Crystal record: PbSnZn2Te4 (I-4)

PbSnZn2Te4 was derived from CdSnZn2Te4 (I-4; itself made from CdZnTe2 by substitution) by replacing Cd by Pb.

Method
r2SCAN: meta-GGA DFT (our DFT code), gave the structure
HSE06: hybrid DFT (VASP), relaxed for itself
PBEsol: plane-wave DFT (our DFT code), relaxed for itself

Computing times, on virtual CPUs of a shared AMD EPYC server
Method | k-points | One run
r2SCAN (our DFT code) | 5×5×5 | 90 s on 1 CPU
PBEsol (our DFT code) | 5×5×5 | 55 s on 1 CPU
HSE12+SOC (our DFT code) | 3×3×3 | 3 min on 6 CPUs
HSE06 (VASP) | 3×3×3 | not given
One run is the wall time to compute the 8-atom cell from scratch, at fixed geometry with those k-points, plus any analysis of its bands, orbitals and charges, which differs between methods. Semilocal runs correct the energies, forces and stresses of HSE12+SOC (our DFT code) and HSE06 (VASP) for a coarse k-mesh, and a single run's time leaves them out.

A machine-learned potential finds that this structure, once disturbed, distorts and gains at least 45 meV per atom. Spin-orbit coupling is left out of the properties listed below, though the crystal holds Pb and Te. The HSE06 k-mesh is coarse, which can put its gap about 0.1 eV off.

Structure
The crystal is tetragonal (I-4). Its primitive cell in extended XYZ format, in Å:
8
Lattice="5.9472 -3.4873 3.4873 5.9472 3.4873 -3.4873 -5.9472 3.4873 3.4873" pbc="T T T"
Zn 2.974 0 3.487
Zn 0 0 0
Pb 2.974 3.487 0
Sn 5.947 0 0
Te 4.487 1.72 2.143
Te -1.461 1.767 1.344
Te 1.461 1.344 5.207
Te 7.408 2.143 -1.72

Properties
Property | r2SCAN | HSE06 | PBEsol
Band gap (eV) | 0.56 | 0.91 | 0.32
Formation energy (eV/atom) | −0.296 | −0.314 | −0.167
Volume per atom (Å³) | 36.16 | 36.79 | 35.00
Harmonic-mean electron mass (m_e) | 0.444 | 0.430 | 0.437

In r2SCAN the gap is indirect; the valence edge is mainly Te p. LDA in the program GPAW has no result, as it relaxes the crystal to another structure. Local-orbital vdW-DF-cx in the program SIESTA has no result, as it relaxes the crystal to another structure.

Stability
At 0 K, r2SCAN finds no imaginary vibration at the zone centre, though PBEsol finds it unstable against strain.